Computed properties of Ti5As2S (Pbam)

The starting structure is a calculated one from the Alexandria database (agm005997923).

Structure relaxed by r2SCAN in the program VASP. Also run on that structure: the hybrid HSE06 (VASP). Relaxed separately: PBEsol (VASP) and the machine-learned potential PET-MAD-S 1.6.

Computing times, on virtual CPUs of a shared AMD EPYC server
Method | k-points | One run
r2SCAN (VASP) | 5×3×8 | not given
r2SCAN (GPAW) | 5×3×8 | 5.7 min on 8 CPUs
PBEsol (VASP) | 5×3×8 | not given
rMS-RPBEl (VASP) | 5×3×8 | not given
r2SCAN+rVV10 (VASP) | 5×3×8 | not given
HSE06 (VASP) | 6×4×8 | not given
PET-MAD-S 1.6 | n/a | under 1 s on 1 CPU
One run is the wall time to compute the 16-atom cell from scratch, at fixed geometry with those k-points, plus any analysis of its bands, orbitals and charges, which differs between methods. HSE06 (VASP) takes its exact exchange from every second k-point along each axis.

The formation energy's elemental references include the S8 molecule. HSE06 tends to make a metal's bands too wide and its moments too large, so a GGA is often nearer to measurement. The density of states is a broadened average over interpolated bands, and can be 20% or more from the value at the Fermi level itself.

Property | Method and value
Formation energy (eV/atom) | r2SCAN gives −1.088, PBEsol gives −1.069, PET-MAD-S 1.6 gives −1.119
Volume per atom (Å³) | r2SCAN gives 15.63, PBEsol gives 15.18, PET-MAD-S 1.6 gives 15.58
Bulk modulus (GPa) | PET-MAD-S 1.6 gives 137
Density of states within 0.4 eV of E_F (states/eV per atom) | r2SCAN gives 0.69, HSE06 gives 0.43, PBEsol gives 0.76

It has no band gap in r2SCAN, and the states at the Fermi level are mainly Ti d. It has none in HSE06 either.

At 0 K, PET-MAD-S 1.6 finds no imaginary vibration in a supercell of 64 atoms.

Orthorhombic, Pbam (No. 55), with a = 6.892 Å, b = 10.120 Å, c = 3.585 Å
S 2c (0, 1/2, 0)
Ti 2a (0, 0, 0), 4g (0.153, 0.2967, 0), 4h (0.294, 0.0737, 1/2)
As 4h (0.426, 0.3235, 1/2)